Relaxed structures: CdS

A uniaxial stress strained CdS along [111]. Positive strain is tensile. The atoms and the rest of the lattice relaxed, so that the only stress is the imposed one.

CdS (F-43m), relaxed in PBE+D4 (CP2K):
{"group": "F-43m", "cell": {"a": 5.865}, "sites": [["Cd", "4a", 0, 0, 0], ["S", "4c", 0.25, 0.25, 0.25]]}

CdS (F-43m), +1.2% uniaxial strain along [111], relaxed in PBEsol (VASP):
{"group": "R3m", "cell": {"a": 4.109, "c": 10.224}, "sites": [["Cd", "3a", 0, 0, 0.0011], ["S", "3a", 0, 0, 0.2489]]}

CdS (F-43m), +1.2% uniaxial strain along [111], relaxed in PBE+D4 (CP2K):
{"group": "R3m", "cell": {"a": 4.131, "c": 10.28}, "sites": [["Cd", "3a", 0, 0, 0.9988], ["S", "3a", 0, 0, 0.7512]]}

CdS (F-43m), +2.4% uniaxial strain along [111], relaxed in PBEsol (VASP):
{"group": "R3m", "cell": {"a": 4.094, "c": 10.345}, "sites": [["Cd", "3a", 0, 0, 0.0022], ["S", "3a", 0, 0, 0.2478]]}

CdS (F-43m), +2.4% uniaxial strain along [111], relaxed in PBE+D4 (CP2K):
{"group": "R3m", "cell": {"a": 4.115, "c": 10.402}, "sites": [["Cd", "3a", 0, 0, 0.0023], ["S", "3a", 0, 0, 0.2477]]}

CdS (F-43m), +3.6% uniaxial strain along [111], relaxed in PBEsol (VASP):
{"group": "R3m", "cell": {"a": 4.079, "c": 10.466}, "sites": [["Cd", "3a", 0, 0, 0.9969], ["S", "3a", 0, 0, 0.7531]]}

CdS (F-43m), +3.6% uniaxial strain along [111], relaxed in PBE+D4 (CP2K):
{"group": "R3m", "cell": {"a": 4.1, "c": 10.523}, "sites": [["Cd", "3a", 0, 0, 0.0033], ["S", "3a", 0, 0, 0.2467]]}

CdS (F-43m), +3.6% uniaxial strain along [111], other dimensions held, relaxed in PBEsol (VASP):
{"group": "R3m", "cell": {"a": 4.124, "c": 10.466}, "sites": [["Cd", "3a", 0, 0, 0.9977], ["S", "3a", 0, 0, 0.7523]]}

CdS (F-43m), +3.6% uniaxial strain along [111], other dimensions held, relaxed in PBE+D4 (CP2K):
{"group": "R3m", "cell": {"a": 4.147, "c": 10.523}, "sites": [["Cd", "3a", 0, 0, 0.0024], ["S", "3a", 0, 0, 0.2476]]}
